Relaxed structures: SrSb2O6

In SrSb2O6, every Sb atom was replaced by As or Bi. Each began in the structure of SrSb2O6, and the atoms and the lattice relaxed within its symmetry.

SrSb2O6 (P-31m), relaxed in PBEsol (VASP):
{"group": "P-31m", "cell": {"a": 5.304, "c": 5.378}, "sites": [["O", "6k", 0, 0.3764, 0.292], ["Sb", "2d", "1/3", "2/3", 0.5], ["Sr", "1a", 0, 0, 0]]}

SrBi2O6 (P-31m), relaxed in PBEsol (VASP):
{"group": "P-31m", "cell": {"a": 5.581, "c": 5.345}, "sites": [["Bi", "2d", "1/3", "2/3", 0.5], ["O", "6k", 0, 0.3698, 0.28], ["Sr", "1a", 0, 0, 0]]}

SrBi2O6 (P-31m), relaxed in PBE (GPAW):
{"group": "P-31m", "cell": {"a": 5.63, "c": 5.442}, "sites": [["Bi", "2d", "1/3", "2/3", 0.5], ["O", "6k", 0, 0.3707, 0.2826], ["Sr", "1a", 0, 0, 0]]}

SrBi2O6 (P-31m), held on the lattice of SrSb2O6, relaxed in PBEsol (VASP):
{"group": "P-31m", "cell": {"a": 5.304, "c": 5.378}, "sites": [["Bi", "2d", "1/3", "2/3", 0.5], ["O", "6k", 0, 0.3648, 0.2753], ["Sr", "1a", 0, 0, 0]]}

SrBi2O6 (P-31m), held on the lattice of SrSb2O6, relaxed in PBE (GPAW):
{"group": "P-31m", "cell": {"a": 5.339, "c": 5.461}, "sites": [["Bi", "2d", "1/3", "2/3", 0.5], ["O", "6k", 0, 0.3652, 0.2778], ["Sr", "1a", 0, 0, 0]]}
